Relaxed structures: HCdOCl

One point defect at a time was put into HCdOCl: H vacancy; Cd vacancy; Cd interstitial. The perfect cell has 32 atoms. Its lattice was held, and the atoms relaxed.

HCdOCl (P63mc), relaxed in PBEsol:
{"group": "P6_3mc", "cell": {"a": 3.658, "c": 10.206}, "sites": [["Cd", "2b", "1/3", "2/3", 0.9921], ["Cl", "2b", "1/3", "2/3", 0.6567], ["H", "2a", 0, 0, 0.3173], ["O", "2a", 0, 0, 0.4135]]}

A neutral H vacancy in HCdOCl (P63mc), 32-atom cell, spin-polarized, relaxed in PBEsol:
{"group": "P3m1", "cell": {"a": 7.317, "c": 10.206}, "sites": [["Cd", "1b", "1/3", "2/3", 0.5075], ["Cd", "1c", "2/3", "1/3", 0.0018], ["Cd", "3d", 0.1664, 0.3327, 0.0059], ["Cd", "3d", 0.3353, 0.1676, 0.5133], ["Cl", "1b", "1/3", "2/3", 0.8427], ["Cl", "1c", "2/3", "1/3", 0.3475], ["Cl", "3d", 0.1658, 0.3316, 0.3451], ["Cl", "3d", 0.3323, 0.1661, 0.8411], ["H", "1a", 0, 0, 0.1819], ["H", "3d", 0.0044, 0.5022, 0.6851], ["H", "3d", 0.5016, 0.0032, 0.1811], ["O", "1a", 0, 0, 0.0857], ["O", "1a", 0, 0, 0.5772], ["O", "3d", 0.0021, 0.501, 0.5889], ["O", "3d", 0.5005, 0.001, 0.0849]]}

A neutral Cd vacancy in HCdOCl (P63mc), 32-atom cell, spin-polarized, relaxed in PBEsol:
{"group": "P3m1", "cell": {"a": 7.317, "c": 10.206}, "sites": [["Cd", "1c", "2/3", "1/3", 0.0171], ["Cd", "3d", 0.1674, 0.3348, 0.0078], ["Cd", "3d", 0.3308, 0.1654, 0.4975], ["Cl", "1b", "1/3", "2/3", 0.8471], ["Cl", "1c", "2/3", "1/3", 0.3233], ["Cl", "3d", 0.1649, 0.3299, 0.3474], ["Cl", "3d", 0.3355, 0.1678, 0.8467], ["H", "1a", 0, 0, 0.1826], ["H", "1a", 0, 0, 0.6803], ["H", "3d", 0.0012, 0.5006, 0.1857], ["H", "3d", 0.5339, 0.0677, 0.683], ["O", "1a", 0, 0, 0.0862], ["O", "1a", 0, 0, 0.5841], ["O", "3d", 0.0029, 0.5014, 0.0895], ["O", "3d", 0.525, 0.05, 0.5872]]}

A neutral Cd interstitial in HCdOCl (P63mc), 32-atom cell, relaxed in PBEsol:
33
Lattice="3.6585 -6.3367 0 -7.317 0 0 0 0 -10.2056" pbc="T T T"
Cd -5.69 -0.934 -10.13
Cl -1.957 -5.158 -8.479
Cl 1.755 -5.234 -8.48
Cl -3.754 -2.054 -8.536
Cl -0.171 -2.058 -8.484
H 0.456 -6.242 -7.062
H 1.97 -3.605 -7.058
H -1.412 -3.389 -7.077
H -7.098 -0.144 -6.987
O -5.262 -3.414 -6.094
O -1.518 -3.341 -6.098
O -3.331 -0.072 -6.098
O -7.055 -0.157 -6.006
Cd -3.391 -2.266 -5.743
Cd -1.521 -5.444 -5.365
Cd 0.3 -2.3 -5.336
Cd 2.116 -5.446 -5.14
Cl -4.965 -1.351 -3.816
Cl -3.244 -4.359 -3.666
Cl -1.505 -1.339 -3.654
Cl 0.311 -4.404 -3.5
Cd -6.824 -0.27 -2.207
H 1.726 -5.214 -1.8
H -1.913 -3.119 -1.804
H -0.234 -6.308 -1.687
H 1.685 -2.973 -1.687
O 2.436 -5.623 -1.255
O -1.912 -3.118 -0.823
O -0.14 -6.283 -0.713
O 1.71 -3.066 -0.712
Cd -3.749 -4.161 -0.036
Cd -0.079 -4.178 -0.002
Cd -1.921 -1.004 -0.042
